Hexagonal MgYNi2 from first principles

MgYNi2 was modelled from MgYCu2 (P63/mmc) by replacing Cu by Ni.

VASP relaxed the cell in r2SCAN, with PBE PAW potentials (Mg, Ni, Y_sv), a 500 eV cutoff, Gaussian smearing of 0.1 eV. A copy was also relaxed with PBEsol (VASP), the machine-learned potential MACE-MPA-0 and SOGGA11 (VASP).

Computing times, on virtual CPUs of a shared Intel Xeon server
Method | k-points | One run
r2SCAN (VASP) | 9×9×5 | not given
r2SCAN (GPAW) | 9×9×5 | 11 min on 4 CPUs
PBEsol (VASP) | 9×9×5 | not given
SOGGA11 (VASP) | 9×9×5 | not given
MACE-MPA-0 | n/a | under 1 s on 1 CPU
One run is the wall time to compute the 8-atom cell from scratch, at fixed geometry with those k-points, plus any analysis of its bands, orbitals and charges, which differs between methods.

The properties listed below are for a state with no moment on Ni. SOGGA11 is a GGA of the Minnesota family, which keeps the gradient expansion to second order and was otherwise fitted to molecules. The density of states is a broadened average over interpolated bands, and can be 20% or more from the value at the Fermi level itself.

Property | Method and value
Formation energy (eV/atom) | r2SCAN gives −0.253, PBEsol gives −0.278, MACE-MPA-0 gives −0.293, SOGGA11 gives −0.347
Volume per atom (Å³) | r2SCAN gives 17.09, PBEsol gives 16.74, MACE-MPA-0 gives 17.44, SOGGA11 gives 18.65
Bulk modulus (GPa) | MACE-MPA-0 gives 81
Density of states at E_F (states/eV per atom) | r2SCAN gives 0.54, PBEsol gives 0.55, SOGGA11 gives 0.62

It has no band gap in r2SCAN.

At 0 K, MACE-MPA-0 finds no imaginary vibration in a supercell of 32 atoms.

The crystal is hexagonal (P63/mmc). Its primitive cell in extended XYZ format, in Å:
8
Lattice="4.3726 0 0 -2.1863 3.7867 0 0 0 8.2557" pbc="T T T"
Mg 0 0 0
Mg 0 0 4.128
Ni 0 2.524 4.892
Ni 2.186 1.262 3.364
Ni 2.186 1.262 0.764
Ni 0 2.524 7.491
Y 0 2.524 2.064
Y 2.186 1.262 6.192